Trigonal Sr2MgRhO6 from first principles

The starting structure is a calculated one from the Open Quantum Materials Database.

How was it computed?
r2SCAN: meta-GGA DFT (VASP), gave the structure
SevenNet-l3i5: machine-learned potential, relaxed for itself

Computing times, on virtual CPUs of a shared Intel Xeon server
Method | k-points | One run
r2SCAN (VASP) | 8×8×8 | not given
r2SCAN (GPAW) | 8×8×8 | 10 min on 8 CPUs
v2-sregTM (VASP) | 8×8×8 | not given
rSCAN (VASP) | 8×8×8 | not given
SevenNet-l3i5 | n/a | under 1 s on 1 CPU
PBEsol+DMFT (w2dynamics) | 8×8×8 | not given
One run is the wall time to compute the 10-atom cell from scratch, at fixed geometry with those k-points, plus any analysis of its bands, orbitals and charges, which differs between methods. DMFT's k-points and times are for primitive cells, which can have fewer atoms, and one run covers its bands and all the iterations of its loop.

The density of states is a broadened average over interpolated bands, and can be 20% or more from the value at the Fermi level itself. A review of the runs doubts the band gap and density of states from r2SCAN (VASP), v2-sregTM (VASP) and rSCAN (VASP), as a missing or small moment may come from starting with too little spin, or none.

Where are the atoms?
The crystal is trigonal, R-3 (No. 148, hexagonal axes), with a = 5.560 Å, c = 13.541 Å. Its sites are O 18f (0.1980, 0.3418, 0.0851); Mg 3a (0, 0, 0); Sr 6c (0, 0, 0.2499); Rh 3b (0, 0, 1/2).

What is known of its stability?
At 0 K, SevenNet-l3i5 finds it unstable against strain.

What does the calculation predict?
Property | Method and value
Formation energy (eV/atom) | r2SCAN gives −2.208, SevenNet-l3i5 gives −1.903
Volume per atom (Å³) | r2SCAN gives 12.09, SevenNet-l3i5 gives 12.61
Density of states at E_F (states/eV per atom) | r2SCAN gives 0.74

It has no band gap in r2SCAN, and the states at the Fermi level are mainly Rh d and O p. Dynamical mean-field theory (PBEsol+DMFT in w2dynamics; U = 4.5 eV and J = 0.67 eV on Rh d; a static U of 8 eV on O p) describes the paramagnet at 600 K. Such results depend on U and J, and some true Mott insulators stay metals. The paramagnet is a bad metal, in which d electrons of Rh scatter too strongly to form quasiparticles, so it has no mass enhancement. It has unscreened d moments of up to 1.4 μB.